Relaxed structures: InAs

In InAs at 3 GPa, every As atom was replaced by N, P or Sb. Each began in the structure of InAs, and the atoms and the lattice relaxed at 3 GPa within its symmetry.

InN (P63mc), at 3 GPa, relaxed in PBE (GPAW):
{"group": "P6_3mc", "cell": {"a": 3.546, "c": 5.73}, "sites": [["In", "2b", "1/3", "2/3", 0.9983], ["N", "2b", "1/3", "2/3", 0.3772]]}

InP (P63mc), at 3 GPa, relaxed in PBE (GPAW):
{"group": "P6_3mc", "cell": {"a": 4.137, "c": 6.795}, "sites": [["In", "2b", "1/3", "2/3", 0.0006], ["P", "2b", "1/3", "2/3", 0.3749]]}

InSb (P63mc), at 3 GPa, relaxed in PBE (GPAW):
{"group": "P6_3mc", "cell": {"a": 4.56, "c": 7.515}, "sites": [["In", "2b", "1/3", "2/3", 0.0009], ["Sb", "2b", "1/3", "2/3", 0.3746]]}
